Relaxed structures: MgZnSSe

Biaxial strain was applied to MgZnSSe in the (010) plane. Positive strain is tensile. Indices refer to the conventional cell of the ordered crystal (Pmm2). On the tetragonal axes of the simpler crystal in which Mg and Zn aren't told apart, (010) is of the type {100}. The atoms and the rest of the lattice relaxed, so that the only stress is the imposed one.

MgZnSSe (Pmm2), relaxed in PBEsol (Quantum ESPRESSO):
{"group": "Pmm2", "cell": {"a": 3.955, "b": 3.999, "c": 5.666}, "sites": [["Mg", "1d", 0.5, 0.5, 0.5151], ["S", "1c", 0.5, 0, 0.7625], ["Se", "1b", 0, 0.5, 0.2342], ["Zn", "1a", 0, 0, 0.9882]]}

MgZnSSe (Pmm2), relaxed in PW91 (SIESTA):
{"group": "Pmm2", "cell": {"a": 4.053, "b": 4.094, "c": 5.765}, "sites": [["Mg", "1d", 0.5, 0.5, 0.5144], ["S", "1c", 0.5, 0, 0.7592], ["Se", "1b", 0, 0.5, 0.238], ["Zn", "1a", 0, 0, 0.9884]]}

MgZnSSe (Pmm2), +0.8% biaxial strain in the (010) plane, relaxed in PBEsol (Quantum ESPRESSO):
{"group": "Pmm2", "cell": {"a": 3.972, "b": 3.987, "c": 5.711}, "sites": [["Mg", "1d", 0.5, 0.5, 0.4865], ["S", "1b", 0, 0.5, 0.2361], ["Se", "1c", 0.5, 0, 0.7646], ["Zn", "1a", 0, 0, 0.0128]]}

MgZnSSe (Pmm2), +0.8% biaxial strain in the (010) plane, relaxed in PBE (GPAW):
{"group": "Pmm2", "cell": {"a": 4.029, "b": 4.051, "c": 5.773}, "sites": [["Mg", "1d", 0.5, 0.5, 0.4865], ["S", "1b", 0, 0.5, 0.2387], ["Se", "1c", 0.5, 0, 0.7623], ["Zn", "1a", 0, 0, 0.0125]]}

MgZnSSe (Pmm2), +0.8% biaxial strain in the (010) plane, relaxed in PW91 (SIESTA):
{"group": "Pmm2", "cell": {"a": 4.065, "b": 4.086, "c": 5.812}, "sites": [["Mg", "1d", 0.5, 0.5, 0.487], ["S", "1b", 0, 0.5, 0.2396], ["Se", "1c", 0.5, 0, 0.7607], ["Zn", "1a", 0, 0, 0.0127]]}

MgZnSSe (Pmm2), +1.6% biaxial strain in the (010) plane, relaxed in PBEsol (Quantum ESPRESSO):
{"group": "Pmm2", "cell": {"a": 3.947, "b": 4.018, "c": 5.756}, "sites": [["Mg", "1d", 0.5, 0.5, 0.4878], ["S", "1b", 0, 0.5, 0.2349], ["Se", "1c", 0.5, 0, 0.7635], ["Zn", "1a", 0, 0, 0.0138]]}

MgZnSSe (Pmm2), +1.6% biaxial strain in the (010) plane, relaxed in PBE (GPAW):
{"group": "Pmm2", "cell": {"a": 4.006, "b": 4.083, "c": 5.819}, "sites": [["Mg", "1d", 0.5, 0.5, 0.4878], ["S", "1b", 0, 0.5, 0.2377], ["Se", "1c", 0.5, 0, 0.7613], ["Zn", "1a", 0, 0, 0.0133]]}

MgZnSSe (Pmm2), +1.6% biaxial strain in the (010) plane, relaxed in PW91 (SIESTA):
{"group": "Pmm2", "cell": {"a": 4.042, "b": 4.118, "c": 5.858}, "sites": [["Mg", "1d", 0.5, 0.5, 0.4883], ["S", "1b", 0, 0.5, 0.2385], ["Se", "1c", 0.5, 0, 0.7597], ["Zn", "1a", 0, 0, 0.0136]]}

MgZnSSe (Pmm2), +2.4% biaxial strain in the (010) plane, relaxed in PBEsol (Quantum ESPRESSO):
{"group": "Pmm2", "cell": {"a": 3.923, "b": 4.05, "c": 5.802}, "sites": [["Mg", "1d", 0.5, 0.5, 0.4891], ["S", "1b", 0, 0.5, 0.2338], ["Se", "1c", 0.5, 0, 0.7625], ["Zn", "1a", 0, 0, 0.0147]]}

MgZnSSe (Pmm2), +2.4% biaxial strain in the (010) plane, relaxed in PBE (GPAW):
{"group": "Pmm2", "cell": {"a": 3.984, "b": 4.115, "c": 5.865}, "sites": [["Mg", "1d", 0.5, 0.5, 0.4889], ["S", "1b", 0, 0.5, 0.2368], ["Se", "1c", 0.5, 0, 0.7603], ["Zn", "1a", 0, 0, 0.014]]}

MgZnSSe (Pmm2), +2.4% biaxial strain in the (010) plane, relaxed in PW91 (SIESTA):
{"group": "Pmm2", "cell": {"a": 4.021, "b": 4.151, "c": 5.904}, "sites": [["Mg", "1d", 0.5, 0.5, 0.4895], ["S", "1b", 0, 0.5, 0.2375], ["Se", "1c", 0.5, 0, 0.7588], ["Zn", "1a", 0, 0, 0.0142]]}

MgZnSSe (Pmm2), +2.4% biaxial strain in the (010) plane, other dimensions held, relaxed in PBEsol (Quantum ESPRESSO):
{"group": "Pmm2", "cell": {"a": 3.999, "b": 4.05, "c": 5.802}, "sites": [["Mg", "1d", 0.5, 0.5, 0.4873], ["S", "1b", 0, 0.5, 0.2354], ["Se", "1c", 0.5, 0, 0.7644], ["Zn", "1a", 0, 0, 0.013]]}

MgZnSSe (Pmm2), +2.4% biaxial strain in the (010) plane, other dimensions held, relaxed in PBE (GPAW):
{"group": "Pmm2", "cell": {"a": 4.054, "b": 4.115, "c": 5.865}, "sites": [["Mg", "1d", 0.5, 0.5, 0.4874], ["S", "1b", 0, 0.5, 0.2382], ["Se", "1c", 0.5, 0, 0.7619], ["Zn", "1a", 0, 0, 0.0125]]}

MgZnSSe (Pmm2), +2.4% biaxial strain in the (010) plane, other dimensions held, relaxed in PW91 (SIESTA):
{"group": "Pmm2", "cell": {"a": 4.094, "b": 4.151, "c": 5.904}, "sites": [["Mg", "1d", 0.5, 0.5, 0.4878], ["S", "1b", 0, 0.5, 0.239], ["Se", "1c", 0.5, 0, 0.7605], ["Zn", "1a", 0, 0, 0.0126]]}
